Relaxed structures: TaNbCrRu

In TaNbCrRu, every Nb atom was replaced by Ti, V or Zr. Each began in the structure of TaNbCrRu, and the atoms and the lattice relaxed within its symmetry.

TaNbCrRu (P4mm), relaxed in BEEF-vdW (VASP):
{"group": "P4mm", "cell": {"a": 3.13, "c": 6.303}, "sites": [["Cr", "1b", 0.5, 0.5, 0.2408], ["Nb", "1a", 0, 0, 0.4796], ["Ru", "1b", 0.5, 0.5, 0.7418], ["Ta", "1a", 0, 0, 0]]}

TaNbCrRu (P4mm), relaxed in HSE06 (our DFT code):
{"group": "P4mm", "cell": {"a": 3.101, "c": 6.246}, "sites": [["Cr", "1b", 0.5, 0.5, 0.2411], ["Nb", "1a", 0, 0, 0.4794], ["Ru", "1b", 0.5, 0.5, 0.7413], ["Ta", "1a", 0, 0, 0.0005]]}

TaTiCrRu (P4mm), spin-polarized, relaxed in PBEsol (our DFT code):
{"group": "P4mm", "cell": {"a": 3.054, "c": 6.149}, "sites": [["Cr", "1b", 0.5, 0.5, 0.2435], ["Ru", "1b", 0.5, 0.5, 0.7364], ["Ta", "1a", 0, 0, 0.9984], ["Ti", "1a", 0, 0, 0.484]]}

TaTiCrRu (P4mm), spin-polarized, relaxed in BEEF-vdW (VASP):
{"group": "P4mm", "cell": {"a": 3.094, "c": 6.229}, "sites": [["Cr", "1b", 0.5, 0.5, 0.2433], ["Ru", "1b", 0.5, 0.5, 0.7365], ["Ta", "1a", 0, 0, 0.9986], ["Ti", "1a", 0, 0, 0.4838]]}

TaVCrRu (P4mm), relaxed in BEEF-vdW (VASP):
{"group": "P4mm", "cell": {"a": 3.047, "c": 6.141}, "sites": [["Cr", "1b", 0.5, 0.5, 0.2542], ["Ru", "1b", 0.5, 0.5, 0.7299], ["Ta", "1a", 0, 0, 0], ["V", "1a", 0, 0, 0.4782]]}

TaZrCrRu (P4mm), spin-polarized, relaxed in PBEsol (our DFT code):
{"group": "P4mm", "cell": {"a": 3.136, "c": 6.38}, "sites": [["Cr", "1b", 0.5, 0.5, 0.228], ["Ru", "1b", 0.5, 0.5, 0.7515], ["Ta", "1a", 0, 0, 0.9977], ["Zr", "1a", 0, 0, 0.485]]}

TaZrCrRu (P4mm), spin-polarized, relaxed in BEEF-vdW (VASP):
{"group": "P4mm", "cell": {"a": 3.18, "c": 6.465}, "sites": [["Cr", "1b", 0.5, 0.5, 0.2277], ["Ru", "1b", 0.5, 0.5, 0.7517], ["Ta", "1a", 0, 0, 0.9979], ["Zr", "1a", 0, 0, 0.4849]]}

TaZrCrRu (P4mm), spin-polarized, relaxed in HSE06 (our DFT code):
{"group": "P4mm", "cell": {"a": 3.162, "c": 6.517}, "sites": [["Cr", "1b", 0.5, 0.5, 0.2282], ["Ru", "1b", 0.5, 0.5, 0.7541], ["Ta", "1a", 0, 0, 0.9901], ["Zr", "1a", 0, 0, 0.4898]]}

TaZrCrRu (P4mm), held on the lattice of TaNbCrRu, spin-polarized, relaxed in r2SCAN (our DFT code):
{"group": "P4mm", "cell": {"a": 3.112, "c": 6.263}, "sites": [["Cr", "1b", 0.5, 0.5, 0.2294], ["Ru", "1b", 0.5, 0.5, 0.7503], ["Ta", "1a", 0, 0, 0.997], ["Zr", "1a", 0, 0, 0.4855]]}

TaZrCrRu (P4mm), held on the lattice of TaNbCrRu, spin-polarized, relaxed in PBEsol (our DFT code):
{"group": "P4mm", "cell": {"a": 3.092, "c": 6.225}, "sites": [["Cr", "1b", 0.5, 0.5, 0.23], ["Ru", "1b", 0.5, 0.5, 0.7493], ["Ta", "1a", 0, 0, 0.9986], ["Zr", "1a", 0, 0, 0.4844]]}

TaZrCrRu (P4mm), held on the lattice of TaNbCrRu, spin-polarized, relaxed in BEEF-vdW (VASP):
{"group": "P4mm", "cell": {"a": 3.13, "c": 6.303}, "sites": [["Cr", "1b", 0.5, 0.5, 0.2297], ["Ru", "1b", 0.5, 0.5, 0.7495], ["Ta", "1a", 0, 0, 0.9987], ["Zr", "1a", 0, 0, 0.4842]]}

TaZrCrRu (P4mm), held on the lattice of TaNbCrRu, spin-polarized, relaxed in HSE06 (our DFT code):
{"group": "P4mm", "cell": {"a": 3.101, "c": 6.244}, "sites": [["Cr", "1b", 0.5, 0.5, 0.2307], ["Ru", "1b", 0.5, 0.5, 0.7502], ["Ta", "1a", 0, 0, 0.9938], ["Zr", "1a", 0, 0, 0.4874]]}
